Crystal record: K2VCl3F (Immm)

The starting structure is a calculated one from the Alexandria database (agm004760044).

HSE06: hybrid DFT (our DFT code), gave the structure
r2SCAN: meta-GGA DFT (our DFT code), relaxed for itself
PET-OMat-S: machine-learned potential, relaxed for itself

Computing times, on virtual CPUs of a shared AMD EPYC server
Method | k-points | One run
HSE06 (our DFT code) | 4×4×4 | 55 s on 2 CPUs
r2SCAN (our DFT code) | 8×8×8 | 2.6 min on 1 CPU
MS1 (VASP) | 8×8×8 | not given
r2SCAN+D3(BJ)-ATM (our DFT code) | 8×8×8 | 78 s on 1 CPU
PET-OMat-S | n/a | under 1 s on 1 CPU
PBEsol+DMFT (w2dynamics) | 8×8×8 | not given
One run is the wall time to compute the 7-atom cell from scratch, at fixed geometry with those k-points, plus any analysis of its bands, orbitals and charges, which differs between methods. Semilocal runs correct the energies, forces and stresses of HSE06 (our DFT code) for a coarse k-mesh, and a single run's time leaves them out. DMFT's k-points and times are for primitive cells, which can have fewer atoms, and one run covers its bands and all the iterations of its loop.

The HSE06 k-mesh is coarse, which can put its gap about 0.05 eV off. Bulk K2VCl3F was computed with parallel spins. At its relaxed geometry under PBEsol, the lower of two antiparallel starts ends about 70 meV per magnetic atom lower, so the moment, gap and stability given are not the ground state's.

{"space_group": "Immm (No. 71)", "abc_angstrom": [4.159, 5.002, 16.101], "angles": [90, 90, 90], "sites": [["F", "2b", 0.5, 0, 0], ["Cl", "2d", 0, 0.5, 0], ["Cl", "4i", 0, 0, 0.1574], ["K", "4i", 0, 0, 0.3545], ["V", "2a", 0, 0, 0]]}

K has 7 Cl at 3.13 to 3.26 Å; V has 4 Cl at 2.50 to 2.53 and 2 F at 2.08 Å.

Band gap (eV): HSE06 gives 3.16, r2SCAN gives 1.27
Formation energy (eV/atom): HSE06 gives −2.275, r2SCAN gives −2.290
Spin moment per atom (μB): HSE06 gives 0.43, r2SCAN gives 0.43
Volume per atom (Å³): HSE06 gives 23.92, r2SCAN gives 23.41, PET-OMat-S gives 24.77
Bulk modulus (GPa): PET-OMat-S gives 27
Harmonic-mean hole mass (m_e): r2SCAN gives 2.37

Local-orbital LDA in the program CP2K disagrees on the band gap, giving 0.00 eV. PBEsol in our DFT code disagrees on the band gap, giving 0.00 eV. Dynamical mean-field theory (PBEsol+DMFT in w2dynamics; U = 5.8 eV and J = 0.64 eV on V d; a static U of 4 eV on Cl p and 12 eV on F p) describes the paramagnet at 600 K. Such results depend on U and J, and a gap is typically 0.6 eV off. The paramagnet is an insulator, whose states are 90% V d just below the gap and 89% just above. It has a gap of about 3.4 eV and unscreened d moments of up to 3.0 μB.

At 0 K, HSE06 finds no imaginary vibration at the zone centre, though PET-OMat-S finds it unstable, with imaginary vibration in a supercell of 28 atoms (down to 43i cm⁻¹).